Relaxed structures: Zn4SSe3

One point defect at a time was put into Zn4SSe3: Zn vacancy (site 2 of 4); Se vacancy (site 2 of 3); Se vacancy (site 3 of 3). The perfect cell has 32 atoms. Its lattice was held, and the atoms relaxed.

Zn4SSe3 (Cm), relaxed in r2SCAN:
{"group": "Cm", "cell": {"a": 13.124, "b": 3.957, "c": 6.854, "beta": 100.05}, "sites": [["S", "2a", 0.3117, 0, 0.4367], ["Se", "2a", 0.0615, 0, 0.6837], ["Se", "2a", 0.0642, 0.5, 0.1918], ["Se", "2a", 0.3126, 0.5, 0.9381], ["Zn", "2a", 0.0018, 0, 0.0002], ["Zn", "2a", 0.2516, 0, 0.7404], ["Zn", "2a", 0.2538, 0.5, 0.2611], ["Zn", "2a", 0.4927, 0, 0.498]]}

Zn4SSe3 (Cm), relaxed in r2SCAN+rVV10:
{"group": "Cm", "cell": {"a": 13.067, "b": 3.94, "c": 6.824, "beta": 100.05}, "sites": [["S", "2a", 0.1883, 0.5, 0.5635], ["Se", "2a", 0.1874, 0, 0.0618], ["Se", "2a", 0.4357, 0, 0.8081], ["Se", "2a", 0.4384, 0.5, 0.3164], ["Zn", "2a", 0.0074, 0.5, 0.502], ["Zn", "2a", 0.2461, 0, 0.7388], ["Zn", "2a", 0.2483, 0.5, 0.2596], ["Zn", "2a", 0.4982, 0.5, 0.9998]]}

A neutral Zn vacancy (site 2 of 4) in Zn4SSe3 (Cm), 32-atom cell, relaxed in r2SCAN:
31
Lattice="-5.3673 -1.9786 -6.7474 -6.5618 5.9357 0.0014 1.1945 7.9143 -6.7488" pbc="T T T"
Se -10.127 9.892 -12.222
Zn -7.702 9.967 -11.702
S -7.166 7.925 -10.552
Zn -4.864 3.961 -10.145
Zn -4.856 7.965 -10.114
Se -4.183 9.99 -8.959
Se -4.185 1.975 -8.862
Se -4.198 5.94 -8.853
Zn -1.736 5.936 -8.565
Zn -8.357 3.959 -8.498
Zn -8.303 7.911 -8.495
Se -7.747 1.98 -7.159
Se -7.753 5.931 -7.15
Se -1.191 7.911 -7.176
Se -7.753 9.901 -7.169
Zn -5.316 9.901 -6.828
Zn -5.338 2.039 -6.691
Zn -5.339 5.87 -6.681
Se -4.762 -0.006 -5.468
Se -4.755 7.924 -5.464
Se -4.788 3.954 -5.317
Zn -2.385 3.945 -4.993
Zn -2.337 7.917 -4.987
Zn -8.903 5.872 -4.934
S -1.789 1.97 -3.802
S -8.336 3.957 -3.785
S -1.795 5.935 -3.803
Zn -6.05 7.858 -3.358
Se -5.371 5.837 -2.208
Zn -2.989 1.981 -1.763
Zn -6.511 5.932 -0.081

A neutral Zn vacancy (site 2 of 4) in Zn4SSe3 (Cm), 32-atom cell, relaxed in PBEsol:
31
Lattice="-5.3364 -1.9671 -6.7085 -6.524 5.9012 0.0013 1.1875 7.8682 -6.7098" pbc="T T T"
Se -10.066 9.837 -12.153
Zn -7.655 9.913 -11.631
S -7.122 7.881 -10.492
Zn -4.838 3.938 -10.085
Zn -4.825 7.926 -10.049
Se -4.169 9.975 -8.936
Se -4.16 1.961 -8.806
Se -4.172 5.908 -8.799
Zn -8.318 3.935 -8.453
Zn -1.724 5.901 -8.522
Zn -8.252 7.865 -8.447
Se -7.702 1.968 -7.117
Se -7.71 5.892 -7.108
Se -1.185 7.867 -7.137
Se -7.711 9.846 -7.124
Zn -5.281 9.846 -6.8
Zn -5.303 2.036 -6.644
Zn -5.305 5.823 -6.636
Se -4.732 -0.009 -5.436
Se -4.729 7.879 -5.436
Se -4.784 3.929 -5.235
Zn -2.38 3.921 -4.963
Zn -2.322 7.872 -4.956
Zn -8.849 5.834 -4.901
S -1.78 1.956 -3.781
S -8.252 3.933 -3.756
S -1.787 5.899 -3.782
Zn -6.014 7.806 -3.335
Se -5.35 5.761 -2.225
Zn -2.981 1.97 -1.757
Zn -6.469 5.898 -0.094

A neutral Zn vacancy (site 2 of 4) in Zn4SSe3 (Cm), 32-atom cell, relaxed in r2SCAN+rVV10:
31
Lattice="-5.3441 -1.97 -6.7179 -6.5335 5.91 0.0015 1.1895 7.88 -6.7194" pbc="T T T"
Se -10.079 9.852 -12.167
Zn -7.663 9.927 -11.647
S -7.134 7.891 -10.506
Zn -4.843 3.944 -10.099
Zn -4.833 7.935 -10.068
Se -4.174 9.972 -8.936
Se -4.168 1.964 -8.82
Se -4.177 5.916 -8.813
Zn -8.329 3.939 -8.463
Zn -1.724 5.911 -8.531
Zn -8.267 7.877 -8.458
Se -7.713 1.97 -7.128
Se -7.722 5.903 -7.12
Se -1.188 7.88 -7.146
Se -7.723 9.86 -7.134
Zn -5.292 9.862 -6.803
Zn -5.312 2.032 -6.655
Zn -5.315 5.839 -6.648
Se -4.737 -0.011 -5.444
Se -4.736 7.892 -5.443
Se -4.783 3.936 -5.267
Zn -2.381 3.928 -4.97
Zn -2.327 7.883 -4.965
Zn -8.858 5.842 -4.909
S -1.783 1.961 -3.786
S -8.268 3.939 -3.762
S -1.789 5.909 -3.787
Zn -6.024 7.82 -3.342
Se -5.356 5.787 -2.216
Zn -2.985 1.974 -1.758
Zn -6.482 5.905 -0.088

A neutral Se vacancy (site 2 of 3) in Zn4SSe3 (Cm), 32-atom cell, relaxed in r2SCAN:
31
Lattice="-5.3673 -1.9786 -6.7474 -6.5618 5.9357 0.0014 1.1945 7.9143 -6.7488" pbc="T T T"
Se -10.177 9.943 -12.028
Zn -7.738 9.833 -11.715
S -7.176 7.851 -10.523
Zn -4.908 4.4 -9.823
Zn -4.904 7.445 -9.813
Se -4.267 2.081 -8.891
Se -4.231 9.791 -8.902
Zn -8.371 3.962 -8.484
Zn -8.416 7.889 -8.531
Zn -1.233 5.947 -8.419
Zn -5.25 5.943 -7.41
Se -7.766 5.946 -7.189
Se -7.746 9.87 -7.163
Se -7.783 1.962 -7.148
Se -1.186 7.949 -7.146
Zn -5.348 1.928 -6.675
Zn -11.855 3.968 -6.696
Zn -5.298 9.933 -6.678
Se -4.752 4.064 -5.627
Se -4.795 7.807 -5.612
Se -4.805 -0.051 -5.278
Zn -2.378 4.015 -4.986
Zn -8.924 5.964 -4.997
Zn -2.443 7.889 -4.971
S -1.817 2.014 -3.823
S -8.319 3.949 -3.842
S -1.805 5.973 -3.761
Zn -5.975 3.923 -3.494
Zn -6.051 7.956 -3.468
Se -5.421 5.936 -2.155
Zn -2.998 1.991 -1.782

A neutral Se vacancy (site 2 of 3) in Zn4SSe3 (Cm), 32-atom cell, relaxed in PBEsol:
31
Lattice="-5.3364 -1.9671 -6.7085 -6.524 5.9012 0.0013 1.1875 7.8682 -6.7098" pbc="T T T"
Se -10.123 9.884 -11.947
Zn -7.693 9.775 -11.645
S -7.131 7.804 -10.463
Zn -4.879 4.397 -9.755
Zn -4.877 7.386 -9.751
Se -4.209 9.725 -8.856
Se -4.246 2.078 -8.845
Zn -8.368 7.841 -8.486
Zn -8.32 3.939 -8.438
Zn -1.231 5.913 -8.37
Zn -5.216 5.907 -7.372
Se -7.737 1.951 -7.107
Se -7.717 5.912 -7.147
Se -1.178 7.909 -7.099
Se -7.7 9.805 -7.119
Zn -11.785 3.942 -6.658
Zn -5.315 1.915 -6.636
Zn -5.268 9.879 -6.64
Se -4.725 4.049 -5.602
Se -4.769 7.752 -5.588
Se -4.781 -0.051 -5.239
Zn -2.362 3.994 -4.954
Zn -8.872 5.929 -4.966
Zn -2.429 7.843 -4.941
S -1.807 2.004 -3.803
S -8.272 3.925 -3.826
S -1.789 5.939 -3.739
Zn -5.944 3.897 -3.474
Zn -6.017 7.912 -3.451
Se -5.389 5.902 -2.145
Zn -2.982 1.979 -1.775

A neutral Se vacancy (site 2 of 3) in Zn4SSe3 (Cm), 32-atom cell, relaxed in r2SCAN+rVV10:
31
Lattice="-5.3441 -1.97 -6.7179 -6.5335 5.91 0.0015 1.1895 7.88 -6.7194" pbc="T T T"
Se -10.136 9.899 -11.969
Zn -7.703 9.787 -11.663
S -7.135 7.816 -10.476
Zn -4.874 4.405 -9.767
Zn -4.871 7.394 -9.762
Se -4.25 2.077 -8.856
Se -4.218 9.743 -8.868
Zn -8.38 7.852 -8.496
Zn -8.333 3.945 -8.449
Zn -1.254 5.922 -8.387
Zn -5.214 5.915 -7.372
Se -7.724 5.92 -7.157
Se -7.75 1.953 -7.118
Se -1.186 7.916 -7.114
Se -7.718 9.825 -7.133
Zn -11.805 3.948 -6.669
Zn -5.324 1.916 -6.646
Zn -5.279 9.895 -6.65
Se -4.731 4.05 -5.605
Se -4.775 7.77 -5.592
Se -4.786 -0.052 -5.251
Zn -2.364 4.002 -4.96
Zn -8.884 5.939 -4.979
Zn -2.431 7.856 -4.948
S -1.811 2.006 -3.808
S -8.29 3.931 -3.829
S -1.786 5.949 -3.742
Zn -5.955 3.903 -3.48
Zn -6.026 7.924 -3.455
Se -5.398 5.91 -2.148
Zn -2.99 1.983 -1.776

A neutral Se vacancy (site 3 of 3) in Zn4SSe3 (Cm), 32-atom cell, relaxed in r2SCAN:
31
Lattice="-5.3673 -1.9786 -6.7474 -6.5618 5.9357 0.0014 1.1945 7.9143 -6.7488" pbc="T T T"
Se -10.104 9.905 -12.247
Zn -7.945 9.902 -11.229
S -7.127 7.901 -10.473
Zn -4.871 3.93 -10.177
Zn -4.755 7.983 -10.126
Se -4.217 1.959 -8.892
Se -4.188 5.94 -8.905
Se -4.012 9.966 -8.854
Zn -8.093 3.459 -8.381
Zn -1.769 6.054 -8.44
Zn -8.348 7.808 -8.42
Se -7.779 5.754 -7.179
Se -1.163 8.095 -7.18
Se -7.737 9.896 -7.207
Zn -5.912 1.992 -7.057
Zn -11.869 4.015 -6.785
Zn -5.306 9.863 -6.799
Zn -5.369 5.892 -6.745
Se -4.864 0.136 -5.564
Se -4.86 3.828 -5.571
Se -4.72 7.887 -5.49
Zn -2.39 3.895 -5.058
Zn -8.996 6.004 -5.033
Zn -2.313 7.899 -4.993
S -1.756 1.986 -3.797
S -8.371 4.023 -3.768
S -1.804 5.871 -3.832
Zn -6.021 3.958 -3.409
Zn -5.987 7.863 -3.405
Se -5.228 5.873 -2.121
Zn -2.687 2.493 -1.614

A neutral Se vacancy (site 3 of 3) in Zn4SSe3 (Cm), 32-atom cell, relaxed in PBEsol:
31
Lattice="-5.3364 -1.9671 -6.7085 -6.524 5.9012 0.0013 1.1875 7.8682 -6.7098" pbc="T T T"
Se -10.051 9.849 -12.179
Zn -7.897 9.845 -11.167
S -7.082 7.852 -10.409
Zn -4.844 3.904 -10.118
Zn -4.726 7.937 -10.069
Se -4.165 5.903 -8.853
Se -4.196 1.947 -8.832
Se -3.98 9.911 -8.803
Zn -1.758 6.018 -8.395
Zn -8.299 7.762 -8.374
Zn -8.037 3.428 -8.328
Se -7.692 9.839 -7.165
Se -7.735 5.713 -7.14
Se -1.159 8.055 -7.141
Zn -5.905 1.982 -7.024
Zn -5.275 9.805 -6.761
Zn -11.8 3.995 -6.746
Zn -5.337 5.856 -6.703
Se -4.842 0.149 -5.54
Se -4.836 3.794 -5.543
Se -4.691 7.84 -5.457
Zn -2.377 3.871 -5.026
Zn -8.947 5.971 -5.004
Zn -2.295 7.853 -4.96
S -1.744 1.974 -3.772
S -1.797 5.834 -3.808
S -8.322 4.007 -3.747
Zn -5.988 3.938 -3.391
Zn -5.951 7.818 -3.382
Se -5.185 5.838 -2.107
Zn -2.669 2.48 -1.606

A neutral Se vacancy (site 3 of 3) in Zn4SSe3 (Cm), 32-atom cell, relaxed in r2SCAN+rVV10:
31
Lattice="-5.3441 -1.97 -6.7179 -6.5335 5.91 0.0015 1.1895 7.88 -6.7194" pbc="T T T"
Se -10.059 9.862 -12.199
Zn -7.899 9.859 -11.198
S -7.093 7.866 -10.428
Zn -4.85 3.91 -10.136
Zn -4.73 7.949 -10.083
Se -4.17 5.912 -8.868
Se -4.203 1.951 -8.845
Se -3.988 9.925 -8.816
Zn -1.76 6.029 -8.406
Zn -8.315 7.773 -8.385
Zn -8.055 3.43 -8.328
Se -7.704 9.854 -7.177
Se -7.746 5.725 -7.15
Se -1.16 8.064 -7.15
Zn -5.908 1.984 -7.022
Zn -11.817 3.998 -6.758
Zn -5.284 9.819 -6.772
Zn -5.344 5.868 -6.716
Se -4.84 3.806 -5.551
Se -4.846 0.143 -5.545
Se -4.698 7.853 -5.465
Zn -2.381 3.876 -5.035
Zn -8.959 5.984 -5.012
Zn -2.299 7.862 -4.966
S -1.75 1.978 -3.773
S -8.333 4.011 -3.757
S -1.801 5.842 -3.809
Zn -5.995 3.944 -3.396
Zn -5.96 7.829 -3.388
Se -5.196 5.847 -2.111
Zn -2.678 2.49 -1.594
